Computed properties of Au6Bi3Te2Se (Cm)

This crystal was modelled from Au2SbTe (R3m) by replacing 33.3% of the Te by Se in an ordered pattern, then replacing Sb by Bi.

How was it computed?
PBEsol: plane-wave DFT (our DFT code), gave the structure
HSE06: hybrid DFT (VASP), at the PBEsol geometry

Computing times, on virtual CPUs of a shared AMD EPYC server
Method | k-points | One run
PBEsol (our DFT code) | 5×5×5 | 2.7 min on 1 CPU
mBEEF (VASP) | 5×5×5 | not given
r2SCAN (our DFT code) | 5×5×5 | 1.8 min on 1 CPU
HSE06 (VASP) | 6×6×6 | not given
One run is the wall time to compute the 12-atom cell from scratch, at fixed geometry with those k-points, plus any analysis of its bands, orbitals and charges, which differs between methods. HSE06 (VASP) takes its exact exchange from every second k-point along each axis.

A machine-learned potential finds that this structure, once disturbed, distorts and gains at least 8 meV per atom. HSE06 tends to make a metal's bands too wide and its moments too large, so a GGA is often nearer to measurement. The density of states is a broadened average over interpolated bands, and can be 20% or more from the value at the Fermi level itself.

What does the calculation predict?
Property | Method and value
Formation energy (eV/atom) | PBEsol gives −0.046
Volume per atom (Å³) | PBEsol gives 23.73
Bulk modulus (GPa) | PBEsol gives 82
Density of states within 0.4 eV of E_F (states/eV per atom) | PBEsol gives 0.41, HSE06 gives 0.32

It has no band gap in PBEsol. It has none in HSE06 either. r2SCAN in our DFT code disagrees on the bulk modulus, giving 60 GPa. N12 in the program VASP has no result, as it relaxes the parent to another structure. The hybrid HSE06 in our DFT code has no result, as it relaxes the parent to another structure.

What is known of its stability?
At 0 K, PBEsol finds no imaginary vibration at the zone centre.

Where are the atoms?
{"space_group": "Cm (No. 8)", "abc_angstrom": [7.205, 12.5, 6.77], "angles": [90, 110.91, 90], "sites": [["Bi", "2a", 0.8607, 0, 0.5734], ["Bi", "4b", 0.3436, 0.1616, 0.5499], ["Se", "2a", 0.0798, 0, 0.2232], ["Te", "4b", 0.0719, 0.3339, 0.2082], ["Au", "4b", 0.3423, 0.3386, 0.0047], ["Au", "2a", 0.321, 0, 0.0008], ["Au", "4b", 0.0969, 0.1728, 0.788], ["Au", "2a", 0.5929, 0, 0.7928]]}